Crystal record: PtRh2 (I4/mmm)

PtRh2 was built from PtAu2 (I4/mmm) by replacing Au by Rh.

r2SCAN: meta-GGA DFT (our DFT code), gave the structure
PBEsol: plane-wave DFT (our DFT code), relaxed for itself

Computing times, on virtual CPUs of a shared AMD EPYC server
Method | k-points | One run
r2SCAN (our DFT code) | 12×12×12 | 29 s on 1 CPU
PBEsol (our DFT code) | 12×12×12 | 24 s on 1 CPU
rMS-RPBEl (VASP) | 12×12×12 | not given
SCAN (VASP) | 12×12×12 | not given
HSE06 (our DFT code) | 10×10×10 | 34 s on 4 CPUs
HSE12+SOC (our DFT code) | 10×10×10 | 1.7 min on 12 CPUs
One run is the wall time to compute the 3-atom cell from scratch, at fixed geometry with those k-points, plus any analysis of its bands, orbitals and charges, which differs between methods.

The plasma energy is the unscreened one, from the bands' slopes on the Fermi surface, which was sampled on a fine grid of its own, and not on the k-mesh. It is not the plasmon's energy, which is shifted by transitions between bands. Among metals that have been measured, Drude fits to optical data mostly come within 10% of such values for simple and noble metals. They are up to about 40% lower for transition metals and their compounds, and lower still for strongly correlated ones. The mean over directions is a root mean square. Spin-orbit coupling can matter with Pt: in tests on metals with 5d elements, it lowered the plasma energy by 5% typically and 17% at most. The resistivity is only the part that phonons cause in a perfect, ordered crystal, by the Boltzmann equation with harmonic phonons and no thermal expansion. In tests, half of 74 compounds measured 1.1 to 2 times r2SCAN's value, or 1.2 to 2.1 times PBEsol's, in part from their defects. A quarter measured more, carbides often several times as much, and a few about a third less than was computed. Spin-orbit coupling is left out, and can matter with Pt: in tests with Ta, W, Re, Ir and Pt, leaving it out put the resistivity 4 to 36% low. The mean over directions is the inverse of the mean conductivity, and is near a polycrystal's value.

Property | r2SCAN | PBEsol
Formation energy (eV/atom) | −0.020 | −0.016
Volume per atom (Å³) | 14.25 | 14.01
Resistivity from phonons at 300 K (mean over directions), in μΩ cm | 7.31 | 6.32
Drude plasma energy (mean over directions), in eV | 8.64 | 8.65

It has no band gap in r2SCAN, and the states at the Fermi level are mainly Rh d and Pt d. It has none in HSE06 or HSE12+SOC either.

A sample of this composition has been made, with a cell that fits Fm-3m (Yusenko et al., 2020).

At 0 K, r2SCAN finds no imaginary vibration in a supercell of 375 atoms.

data_PtRh2
_symmetry_space_group_name_H-M 'I4/mmm'
_symmetry_Int_Tables_number 139
_cell_length_a 2.718
_cell_length_b 2.718
_cell_length_c 11.569
_cell_angle_alpha 90
_cell_angle_beta 90
_cell_angle_gamma 90
loop_
_atom_site_label
_atom_site_fract_x
_atom_site_fract_y
_atom_site_fract_z
Pt1 0 0 0
Rh1 0 0 0.3288